Relaxed structures: TiAu

The outermost plane of Au on both faces of a (110) film of TiAu was replaced by Cu, Pd or Pt. The film has 12 atoms in its cell. They relaxed, at the in-plane lattice that an earlier step gave it.

A (110) film of TiAu, about 7 Å thick, spin-polarized, relaxed in PBEsol:
12
Lattice="5.4211 0 0 0 4.9244 0 0 0 19.0806" pbc="T T F"
Au 5.045 1.446 6.607
Ti 2.376 0.829 6.729
Au 3.122 3.331 7.594
Ti 0.415 3.911 7.568
Ti 4.026 0.867 9.016
Au 1.303 1.596 9.019
Au 4.754 3.328 10.062
Ti 2.031 4.058 10.065
Ti 0.22 1.013 11.513
Au 2.934 1.594 11.486
Ti 3.681 4.095 12.351
Au 1.012 3.478 12.474

A (110) film of TiAu, about 7 Å thick, with Cu for the outermost Au, spin-polarized, relaxed in PBEsol:
12
Lattice="5.4211 0 0 0 4.9244 0 0 0 18.8725" pbc="T T F"
Ti 2.497 0.774 6.687
Cu 5.076 1.473 6.72
Au 3.202 3.262 7.492
Ti 0.411 3.976 7.499
Au 1.269 1.598 8.842
Ti 4.03 0.864 8.948
Ti 2.027 4.061 9.925
Au 4.787 3.326 10.031
Ti 0.225 0.949 11.373
Au 2.855 1.662 11.38
Cu 0.981 3.451 12.153
Ti 3.56 4.15 12.186

A (110) film of TiAu, about 7 Å thick, with Pd for the outermost Au, spin-polarized, relaxed in PBEsol:
12
Lattice="5.4211 0 0 0 4.9244 0 0 0 18.8725" pbc="T T F"
Pd 5.05 1.397 6.629
Ti 2.421 0.825 6.665
Ti 0.393 3.839 7.445
Au 3.133 3.325 7.488
Ti 4.046 0.872 8.897
Au 1.311 1.595 8.911
Au 4.746 3.33 9.961
Ti 2.01 4.053 9.976
Ti 0.242 1.086 11.428
Au 2.924 1.599 11.385
Pd 1.007 3.528 12.243
Ti 3.636 4.1 12.208

A (110) film of TiAu, about 7 Å thick, with Pt for the outermost Au, spin-polarized, relaxed in PBEsol:
12
Lattice="5.4211 0 0 0 4.9244 0 0 0 18.8725" pbc="T T F"
Ti 2.366 0.838 6.62
Pt 5.033 1.205 6.671
Ti 0.359 3.665 7.327
Au 3.077 3.305 7.458
Ti 4.057 0.882 8.916
Au 1.338 1.574 8.998
Au 4.719 3.351 9.875
Ti 1.999 4.043 9.956
Au 2.979 1.62 11.415
Ti 0.277 1.259 11.546
Pt 1.024 3.719 12.202
Ti 3.691 4.086 12.252
